Computed properties of PtIrAl4 (I422)

This crystal was derived from PtCuAl4 (I422; itself made from Al2Cu by substitution) by replacing Cu by Ir.

Method
PBE: plane-wave DFT (VASP), gave the structure
PET-OMat-S: machine-learned potential, relaxed for itself
PBEsol: plane-wave DFT (GPAW), relaxed for itself

Computing times, on virtual CPUs of a shared server
Method | k-points | One run
PBE (VASP) | 9×9×9 | not given
PBEsol (GPAW) | 9×9×9 | 3.8 min on 2 CPUs
PET-OMat-S | n/a | under 1 s on 1 CPU
One run is the wall time to compute the 6-atom cell from scratch, at fixed geometry with those k-points, plus any analysis of its bands, orbitals and charges, which differs between methods.

A machine-learned potential finds that this structure, once disturbed, distorts and gains at least 6 meV per atom. The density of states is a broadened average over interpolated bands, and can be 20% or more from the value at the Fermi level itself.

Structure
data_PtIrAl4
_symmetry_space_group_name_H-M 'I422'
_symmetry_Int_Tables_number 97
_cell_length_a 5.992
_cell_length_b 5.992
_cell_length_c 5.427
_cell_angle_alpha 90
_cell_angle_beta 90
_cell_angle_gamma 90
loop_
_atom_site_label
_atom_site_fract_x
_atom_site_fract_y
_atom_site_fract_z
Al1 0.1669 0.3331 0.25
Ir1 0 0 0
Pt1 0 0 0.5

Stability
At 0 K, PET-OMat-S finds it unstable, with imaginary vibration at the zone centre (down to 64i cm⁻¹).

Properties
Formation energy (eV/atom): PBE gives −0.659, PET-OMat-S gives −0.663, PBEsol gives −0.635
Volume per atom (Å³): PBE gives 16.24, PET-OMat-S gives 16.62, PBEsol gives 15.91
Density of states at E_F (states/eV per atom): PBE gives 0.46, PBEsol gives 0.45

It has no band gap in PBE.